Crystal record: Mg3La3Ir2Au (P-62m)

The starting structure is a calculated one from the Open Quantum Materials Database.

Method
We optimised the atoms and lattice with plane-wave r2SCAN in our DFT code, keeping the symmetry. We then ran the hybrid HSE06 (our DFT code) on the result. For comparison we relaxed it with PBEsol (our DFT code) and the machine-learned potential PET-OMAD-S.

Computing times, on virtual CPUs of a shared AMD EPYC server
Method | k-points | One run
r2SCAN (our DFT code) | 5×5×8 | 70 s on 1 CPU
r2SCAN (VASP) | 5×5×8 | not given
PBEsol (our DFT code) | 5×5×8 | 39 s on 1 CPU
r2SCAN+SOC (our DFT code) | 5×5×8 | 81 s on 2 CPUs
HSE06 (our DFT code) | 5×5×8 | 58 s on 8 CPUs
HISS (our DFT code) | 5×5×8 | 64 s on 8 CPUs
PET-OMAD-S | n/a | under 1 s on 1 CPU
One run is the wall time to compute the 9-atom cell from scratch, at fixed geometry with those k-points, plus any analysis of its bands, orbitals and charges, which differs between methods.

HSE06 tends to make a metal's bands too wide and its moments too large, so a GGA is often nearer to measurement. The density of states is a broadened average over interpolated bands, and can be 20% or more from the value at the Fermi level itself.

Structure
The crystal is hexagonal (P-62m). Its primitive cell in extended XYZ format, in Å:
9
Lattice="7.6297 0 0 -3.8148 6.6075 0 0 0 4.1408" pbc="T T T"
Mg 5.78 0 2.07
Mg 0.925 1.602 2.07
Mg -2.89 5.005 2.07
La 3.248 0 0
La 2.191 3.795 0
La -1.624 2.813 0
Ir 0 4.405 2.07
Ir 3.815 2.202 2.07
Au 0 0 0

Properties
Property | r2SCAN | HSE06 | PBEsol | PET-OMAD-S
Formation energy (eV/atom) | −0.679 | n/a | −0.601 | −0.656
Volume per atom (Å³) | 23.19 | n/a | 22.47 | 22.52
Bulk modulus (GPa) | n/a | n/a | 81 | 74
Density of states at E_F (states/eV per atom) | 0.68 | 0.57 | 0.69 | n/a
Shear modulus (GPa) | n/a | n/a | 29 | 27
Debye temperature from elasticity (K) | n/a | n/a | 215 | 208

It has no band gap in r2SCAN. It has none in HSE06 or HISS either.

Stability
At 0 K, PBEsol finds no imaginary vibration at the zone centre.